Ba2PtSe (R-3m)

The starting structure is a calculated one from the Alexandria database (agm003172388).

r2SCAN: meta-GGA DFT (VASP), gave the structure
HSE06: hybrid DFT (VASP), at the r2SCAN geometry

Computing times, on virtual CPUs of a shared Intel Xeon server
Method | k-points | One run
r2SCAN (VASP) | 7×7×7 | not given
mBJ (VASP) | 7×7×7 | not given
TASK (GPAW) | 7×7×7 | 6.5 min on 2 CPUs
HSE06 (VASP) | 4×4×4 | not given
DD-RSH-CAM (VASP) | 4×4×4 | not given
One run is the wall time to compute the 4-atom cell from scratch, at fixed geometry with those k-points, plus any analysis of its bands, orbitals and charges, which differs between methods. One run of DD-RSH-CAM (VASP) leaves out the run for its permittivity.

Spin-orbit coupling is left out of the gap, though the crystal holds Pt. A mobility here is the drift mobility that phonons alone allow, with no impurities, defects or alloy disorder; a Hall mobility can be 0.6 to 2 times that. It is from the Boltzmann equation at the r2SCAN geometry, with bands fitted to a separate HSE06 run and spin–orbit coupling added. The phonons and couplings are PBEsol's, as the program for them takes no meta-GGA. The phonons are adjusted to match the speeds of sound and zone-centre vibrations of r2SCAN (VASP), and PBEsol's permittivity is lowered by a rule tuned to measured ones. In tests with r2SCAN the mobility was 0.7 to 1.2 times the highest measured one for the purest crystals (Si, Ge, GaAs and InP). Across 33 crystals this ratio was typically 1.3, as it was with PBEsol, and between 0.8 and 5 in four cases out of five. A change of under about 10% can be numerical. For electrons and holes, two kinds of valley lie so close in energy that HSE06's usual error could change the mobility greatly.

Property | Method and value
Band gap (eV) | r2SCAN gives 1.83, HSE06 gives 2.09
Formation energy (eV/atom) | r2SCAN gives −1.561
Volume per atom (Å³) | r2SCAN gives 34.72
Electron mobility at 300 K (mean over directions), in cm²/(V s) | r2SCAN gives 72

In r2SCAN the valence edge is mainly Se p and Pt s; the conduction edge is mainly Pt p and Ba d.

At 0 K, r2SCAN finds no imaginary vibration at the zone centre.

The crystal is trigonal (R-3m). Its primitive cell in extended XYZ format, in Å:
4
Lattice="2.303 3.9888 0 -2.303 3.9888 0 0 -2.6592 7.5592" pbc="T T T"
Se 0 2.659 3.78
Ba 0 0 5.724
Ba 0 5.318 1.835
Pt 0 0 0